Relaxed structures: InGaSb2

Shear strain was applied to InGaSb2 between [100] and [001]. The strain is the decrease of the right angle between them, in hundredths of a radian. Indices refer to the conventional cell of the ordered crystal (P-4m2). On the cubic axes of the simpler crystal in which Ga and In aren't told apart, [001] is of the type <100> and [100] is of the type <110>. Only the atoms relaxed in the strained cells.

InGaSb2 (P-4m2), +1.8% shear strain between [100] and [001], relaxed in r2SCAN:
{"group": "Pm", "cell": {"a": 4.483, "b": 4.483, "c": 6.362, "beta": 91.03}, "sites": [["Ga", "1b", 0.5013, 0.5, 0.0001], ["In", "1a", 0.0026, 0, 0.5001], ["Sb", "1a", 0.4981, 0, 0.2326], ["Sb", "1b", 0.998, 0.5, 0.7672]]}

InGaSb2 (P-4m2), +3.6% shear strain between [100] and [001], relaxed in r2SCAN:
{"group": "Pm", "cell": {"a": 4.484, "b": 4.483, "c": 6.363, "beta": 92.06}, "sites": [["Ga", "1b", 0.5017, 0.5, 0.0002], ["In", "1a", 0.0062, 0, 0.5003], ["Sb", "1a", 0.4971, 0, 0.2325], ["Sb", "1b", 0.995, 0.5, 0.767]]}

InGaSb2 (P-4m2), +5.4% shear strain between [100] and [001], relaxed in r2SCAN:
{"group": "Pm", "cell": {"a": 4.485, "b": 4.483, "c": 6.364, "beta": 93.09}, "sites": [["Ga", "1b", 0.5012, 0.5, 0.0003], ["In", "1a", 0.0105, 0, 0.5005], ["Sb", "1a", 0.4969, 0, 0.2325], ["Sb", "1b", 0.9914, 0.5, 0.7667]]}
